Relaxed structures: Ti2Mo5CrN8

The amount of B in Ti2Mo5CrN8 was varied, by putting it in place of one N atom (site 4 of 8) in cells of 64 and 16 atoms. In each cell the atoms and the lattice relaxed.

Ti2Mo5CrN8 (P3m1), spin-polarized, relaxed in r2SCAN:
{"group": "P3m1", "cell": {"a": 2.844, "c": 22.149}, "sites": [["Cr", "1a", 0, 0, 0.1204], ["Mo", "1a", 0, 0, 0.241], ["Mo", "1a", 0, 0, 0.3701], ["Mo", "1a", 0, 0, 0.4988], ["Mo", "1a", 0, 0, 0.6276], ["Mo", "1a", 0, 0, 0.7572], ["N", "1b", "1/3", "2/3", 0.0635], ["N", "1b", "1/3", "2/3", 0.1771], ["N", "1b", "1/3", "2/3", 0.5656], ["N", "1b", "1/3", "2/3", 0.6882], ["N", "1c", "2/3", "1/3", 0.309], ["N", "1c", "2/3", "1/3", 0.4321], ["N", "1c", "2/3", "1/3", 0.8201], ["N", "1c", "2/3", "1/3", 0.9441], ["Ti", "1a", 0, 0, 0.0032], ["Ti", "1a", 0, 0, 0.8821]]}

Ti2Mo5CrN8 (P3m1), spin-polarized, relaxed in PBEsol:
{"group": "P3m1", "cell": {"a": 2.818, "c": 22.078}, "sites": [["Cr", "1a", 0, 0, 0.1211], ["Mo", "1a", 0, 0, 0.2419], ["Mo", "1a", 0, 0, 0.3704], ["Mo", "1a", 0, 0, 0.4989], ["Mo", "1a", 0, 0, 0.6272], ["Mo", "1a", 0, 0, 0.7565], ["N", "1b", "1/3", "2/3", 0.0655], ["N", "1b", "1/3", "2/3", 0.1777], ["N", "1b", "1/3", "2/3", 0.5648], ["N", "1b", "1/3", "2/3", 0.6882], ["N", "1c", "2/3", "1/3", 0.3086], ["N", "1c", "2/3", "1/3", 0.4324], ["N", "1c", "2/3", "1/3", 0.8191], ["N", "1c", "2/3", "1/3", 0.9431], ["Ti", "1a", 0, 0, 0.0029], ["Ti", "1a", 0, 0, 0.8815]]}

B substituting for N (site 4 of 8) in Ti2Mo5CrN8 (P3m1), 3.12% B, spin-polarized, relaxed in r2SCAN (doubtful):
{"group": "P3m1", "cell": {"a": 5.705, "c": 22.192}, "sites": [["B", "1a", 0, 0, 0.0688], ["Cr", "1b", "1/3", "2/3", 0.1197], ["Cr", "3d", 0.358, 0.179, 0.121], ["Mo", "1b", "1/3", "2/3", 0.2423], ["Mo", "1b", "1/3", "2/3", 0.3707], ["Mo", "1b", "1/3", "2/3", 0.499], ["Mo", "1b", "1/3", "2/3", 0.6273], ["Mo", "1b", "1/3", "2/3", 0.7564], ["Mo", "3d", 0.3195, 0.1598, 0.2419], ["Mo", "3d", 0.3325, 0.1663, 0.4991], ["Mo", "3d", 0.3332, 0.1666, 0.6273], ["Mo", "3d", 0.334, 0.167, 0.3709], ["Mo", "3d", 0.3362, 0.1681, 0.7563], ["N", "1a", 0, 0, 0.1774], ["N", "1a", 0, 0, 0.5656], ["N", "1a", 0, 0, 0.6879], ["N", "1c", "2/3", "1/3", 0.3093], ["N", "1c", "2/3", "1/3", 0.4326], ["N", "1c", "2/3", "1/3", 0.8195], ["N", "1c", "2/3", "1/3", 0.9425], ["N", "3d", 0.0001, 0.5, 0.6877], ["N", "3d", 0.0011, 0.5006, 0.1799], ["N", "3d", 0.1665, 0.3331, 0.3104], ["N", "3d", 0.1666, 0.3332, 0.4325], ["N", "3d", 0.1666, 0.3332, 0.8189], ["N", "3d", 0.1674, 0.3347, 0.9428], ["N", "3d", 0.5, 0, 0.5655], ["N", "3d", 0.5017, 0.0033, 0.0628], ["Ti", "1b", "1/3", "2/3", 0.0017], ["Ti", "1b", "1/3", "2/3", 0.8812], ["Ti", "3d", 0.3325, 0.1662, 0.8807], ["Ti", "3d", 0.3355, 0.1678, 0.0017]]}

B substituting for N (site 4 of 8) in Ti2Mo5CrN8 (P3m1), 3.12% B, spin-polarized, relaxed in PBEsol:
{"group": "P3m1", "cell": {"a": 5.643, "c": 22.11}, "sites": [["B", "1a", 0, 0, 0.0681], ["Cr", "1b", "1/3", "2/3", 0.121], ["Cr", "3d", 0.3438, 0.1719, 0.1224], ["Mo", "1b", "1/3", "2/3", 0.2426], ["Mo", "1b", "1/3", "2/3", 0.3707], ["Mo", "1b", "1/3", "2/3", 0.4989], ["Mo", "1b", "1/3", "2/3", 0.6271], ["Mo", "1b", "1/3", "2/3", 0.756], ["Mo", "3d", 0.3314, 0.1657, 0.2426], ["Mo", "3d", 0.3333, 0.1666, 0.627], ["Mo", "3d", 0.3333, 0.1667, 0.4989], ["Mo", "3d", 0.3335, 0.1667, 0.3707], ["Mo", "3d", 0.3337, 0.1668, 0.756], ["N", "1a", 0, 0, 0.1769], ["N", "1a", 0, 0, 0.5647], ["N", "1a", 0, 0, 0.6878], ["N", "1c", "2/3", "1/3", 0.3085], ["N", "1c", "2/3", "1/3", 0.4325], ["N", "1c", "2/3", "1/3", 0.8186], ["N", "1c", "2/3", "1/3", 0.9416], ["N", "3d", 0, 0.5, 0.5648], ["N", "3d", 0.0026, 0.5013, 0.1787], ["N", "3d", 0.1665, 0.3329, 0.3092], ["N", "3d", 0.1667, 0.3334, 0.4327], ["N", "3d", 0.1667, 0.3334, 0.8185], ["N", "3d", 0.1673, 0.3346, 0.9427], ["N", "3d", 0.5, 0, 0.6878], ["N", "3d", 0.5021, 0.0042, 0.0661], ["Ti", "1b", "1/3", "2/3", 0.0028], ["Ti", "1b", "1/3", "2/3", 0.8811], ["Ti", "3d", 0.3327, 0.1663, 0.8806], ["Ti", "3d", 0.3377, 0.1689, 0.0016]]}

B substituting for N (site 4 of 8) in Ti2Mo5CrN8 (P3m1), 12.5% B, spin-polarized, relaxed in r2SCAN:
16
Lattice="2.8564 0 0 -1.4282 2.4737 0 0 0 22.3124" pbc="T T T"
B 0 1.649 1.493
Cr 0 0 2.778
N 0 1.649 4.04
Mo 0 0 5.435
N 1.428 0.825 6.947
Mo 0 0 8.292
N 1.428 0.825 9.664
Mo 0 0 11.139
N 0 1.649 12.616
Mo 0 0 13.985
N 0 1.649 15.327
Mo 0 0 16.843
N 1.428 0.825 18.236
Ti 0 0 19.603
N 1.428 0.825 20.986
Ti 0 0 22.272

B substituting for N (site 4 of 8) in Ti2Mo5CrN8 (P3m1), 12.5% B, spin-polarized, relaxed in PBEsol:
16
Lattice="2.8357 0 0 -1.4179 2.4558 0 0 0 22.2189" pbc="T T T"
B 0 1.637 1.482
Cr 0 0 2.804
N 0 1.637 4.025
Mo 0 0 5.435
N 1.418 0.819 6.915
Mo 0 0 8.269
N 1.418 0.819 9.64
Mo 0 0 11.097
N 0 1.637 12.552
Mo 0 0 13.922
N 0 1.637 15.266
Mo 0 0 16.761
N 1.418 0.819 18.142
Ti 0 0 19.513
N 1.418 0.819 20.878
Ti 0 0 22.161
